Relaxed structures: Ba3YNb2O9

One point defect at a time was put into Ba3YNb2O9: Ba vacancy (site 1 of 2); Y interstitial; Nb interstitial. The perfect cell has 30 atoms. Its lattice was held, and the atoms relaxed.

Ba3YNb2O9 (P-3m1), relaxed in PBEsol:
{"group": "P-3m1", "cell": {"a": 5.879, "c": 7.219}, "sites": [["Ba", "1a", 0, 0, 0], ["Ba", "2d", "1/3", "2/3", 0.6698], ["Nb", "2d", "1/3", "2/3", 0.1631], ["O", "3e", 0, 0.5, 0], ["O", "6i", 0.1748, 0.3496, 0.3188], ["Y", "1b", 0, 0, 0.5]]}

A neutral Ba vacancy (site 1 of 2) in Ba3YNb2O9 (P-3m1), 30-atom cell, relaxed in PBEsol:
{"group": "P-3m1", "cell": {"a": 5.879, "c": 14.439}, "sites": [["Ba", "1b", 0, 0, 0.5], ["Ba", "2d", "1/3", "2/3", 0.1534], ["Ba", "2d", "1/3", "2/3", 0.6707], ["Nb", "2d", "1/3", "2/3", 0.4147], ["Nb", "2d", "1/3", "2/3", 0.9201], ["O", "3e", 0, 0.5, 0], ["O", "3f", 0, 0.5, 0.5], ["O", "6i", 0.1743, 0.3486, 0.3421], ["O", "6i", 0.1826, 0.3653, 0.8355], ["Y", "2c", 0, 0, 0.2399]]}

A neutral Ba vacancy (site 1 of 2) in Ba3YNb2O9 (P-3m1), 30-atom cell, relaxed in r2SCAN:
{"group": "P-3m1", "cell": {"a": 5.918, "c": 14.526}, "sites": [["Ba", "1b", 0, 0, 0.5], ["Ba", "2d", "1/3", "2/3", 0.1535], ["Ba", "2d", "1/3", "2/3", 0.67], ["Nb", "2d", "1/3", "2/3", 0.4143], ["Nb", "2d", "1/3", "2/3", 0.9202], ["O", "3e", 0, 0.5, 0], ["O", "3f", 0, 0.5, 0.5], ["O", "6i", 0.1752, 0.3503, 0.342], ["O", "6i", 0.1829, 0.3657, 0.8361], ["Y", "2c", 0, 0, 0.239]]}

A neutral Y interstitial in Ba3YNb2O9 (P-3m1), 30-atom cell, relaxed in PBEsol:
31
Lattice="5.8795 0 0 -2.9397 5.0918 0 0 0 14.4387" pbc="T T T"
Nb 2.819 1.8 0.959
O 2.638 3.57 2.026
O 1.372 0.842 2.114
Ba -0.279 3.589 2.114
O 4.248 1.206 2.259
Y 5.632 0.151 3.452
Ba 2.311 2.142 3.957
O 1.105 4.373 4.736
O -1.568 3.566 5.137
O 0.131 1.454 5.179
Y 3.895 1.299 5.984
Nb 0.163 3.284 6.162
O 1.977 2.473 6.907
Ba -2.535 4.828 7.331
O 0.177 4.888 7.44
O -1.029 2.351 7.62
Nb 3.022 1.646 8.577
O 1.376 1.021 9.413
O 2.935 3.342 9.544
O 4.148 0.787 9.833
Ba 0.073 3.392 9.805
Y 0.008 0.032 10.857
O -1.294 4.369 12.017
O -0.084 1.837 12.074
Ba 2.929 1.754 12.06
O 1.501 4.14 12.165
Nb -0.036 3.461 13.218
Ba 5.788 0.107 14.326
O 4.285 2.694 14.307
O 2.952 0.064 14.366
O 1.316 2.52 14.352

A neutral Y interstitial in Ba3YNb2O9 (P-3m1), 30-atom cell, relaxed in r2SCAN:
31
Lattice="5.9176 0 0 -2.9588 5.1248 0 0 0 14.5261" pbc="T T T"
Nb 2.837 1.799 0.962
O 1.361 0.841 2.119
Ba -0.284 3.596 2.141
O 2.67 3.577 2.051
O 4.266 1.175 2.269
Y 5.668 0.135 3.482
Ba 2.333 2.114 3.958
O 1.11 4.412 4.775
O 0.105 1.5 5.182
O -1.586 3.645 5.165
Y 3.894 1.348 6.04
Nb 0.158 3.323 6.186
O 1.965 2.505 6.97
Ba -2.575 4.892 7.391
O 0.18 4.926 7.469
O -1.028 2.394 7.653
Nb 3.055 1.662 8.63
O 1.421 1.006 9.496
O 2.965 3.365 9.606
O 4.224 0.807 9.855
Ba 0.081 3.414 9.853
Y 0.015 0.025 10.929
Ba 2.951 1.755 12.123
O -1.321 4.363 12.11
O -0.066 1.844 12.154
O 1.486 4.182 12.231
Nb -0.035 3.473 13.299
Ba 5.823 0.094 14.419
O 1.338 2.544 14.436
O 4.327 2.689 14.401
O 2.961 0.05 14.454

A neutral Nb interstitial in Ba3YNb2O9 (P-3m1), 30-atom cell, relaxed in PBEsol:
31
Lattice="5.8795 0 0 -2.9397 5.0918 0 0 0 14.4387" pbc="T T T"
Nb 2.879 1.709 1.071
O 4.241 0.836 2.165
O 1.448 0.919 2.197
O 2.905 3.314 2.242
Ba -0.129 3.463 2.295
Y 5.787 0.023 3.518
Ba 2.515 1.924 4.533
O -0.112 1.926 4.594
O 1.289 4.25 4.815
O -1.496 4.353 4.955
Nb -0.129 3.347 6.014
Nb 4.358 1.011 6.055
O 1.443 2.5 7.162
O 0.013 4.999 7.307
O -1.447 2.732 7.405
Ba -2.652 5.025 7.495
Nb 2.975 1.698 8.341
O 1.596 0.822 9.558
O 4.365 0.967 9.555
O 2.811 3.296 9.558
Ba 0.071 3.383 9.618
Y 5.868 0.002 10.826
Ba 2.924 1.703 11.939
O 0.052 1.771 12.139
O -1.457 4.12 12.09
O 1.342 4.257 12.116
Nb -0.041 3.408 13.218
O 2.826 0.035 14.342
Ba 5.821 0.019 14.377
O 4.368 2.546 14.384
O 1.423 2.621 14.409

A neutral Nb interstitial in Ba3YNb2O9 (P-3m1), 30-atom cell, relaxed in r2SCAN:
31
Lattice="5.9176 0 0 -2.9588 5.1248 0 0 0 14.5261" pbc="T T T"
Nb 2.896 1.721 1.077
O 1.468 0.912 2.206
O 4.273 0.888 2.193
O 2.887 3.346 2.237
Ba -0.126 3.483 2.31
Y 5.825 0.024 3.532
O -0.083 1.93 4.626
Ba 2.561 1.944 4.561
O 1.291 4.281 4.842
O -1.51 4.349 4.979
Nb -0.139 3.356 6.046
Nb 4.397 1.028 6.095
O 1.466 2.53 7.212
O 0.003 5.038 7.343
O -1.445 2.744 7.471
Ba -2.686 5.034 7.533
Nb 2.992 1.706 8.396
O 1.589 0.847 9.605
O 4.37 0.939 9.604
O 2.856 3.308 9.625
Ba 0.07 3.407 9.681
Y 5.903 0.004 10.895
Ba 2.939 1.716 12.022
O 0.007 1.8 12.195
O -1.447 4.197 12.177
O 1.362 4.261 12.194
Nb -0.043 3.432 13.296
O 2.877 0.029 14.443
Ba 5.857 0.021 14.464
O 1.423 2.605 14.48
O 4.385 2.577 14.466
